Relaxed structures: AlBN2

In AlBN2, a fraction x of the Al atoms was replaced by Ga. Every composition used one cell of 12 atoms with 3 of these sites, and the atoms and the lattice relaxed.

Al2GaB3N6 (P31m), relaxed in LAK (VASP):
{"group": "P31m", "cell": {"a": 4.993, "c": 4.714}, "sites": [["Al", "2b", "1/3", "2/3", 0.0039], ["B", "3c", 0, 0.3348, 0.4818], ["Ga", "1a", 0, 0, 0.997], ["N", "1a", 0, 0, 0.5869], ["N", "2b", "1/3", "2/3", 0.602], ["N", "3c", 0, 0.3423, 0.1597]]}

AlGa2B3N6 (P31m), relaxed in LAK (VASP):
{"group": "P31m", "cell": {"a": 5.02, "c": 4.765}, "sites": [["Al", "1a", 0, 0, 0.0047], ["B", "3c", 0, 0.3323, 0.4814], ["Ga", "2b", "1/3", "2/3", 0.9966], ["N", "1a", 0, 0, 0.6054], ["N", "2b", "1/3", "2/3", 0.5902], ["N", "3c", 0, 0.3247, 0.1641]]}

GaBN2 (P3m1), relaxed in LAK (VASP):
{"group": "P3m1", "cell": {"a": 2.915, "c": 4.812}, "sites": [["B", "1a", 0, 0, 0.4812], ["Ga", "1c", "2/3", "1/3", 0.997], ["N", "1a", 0, 0, 0.1682], ["N", "1c", "2/3", "1/3", 0.5936]]}
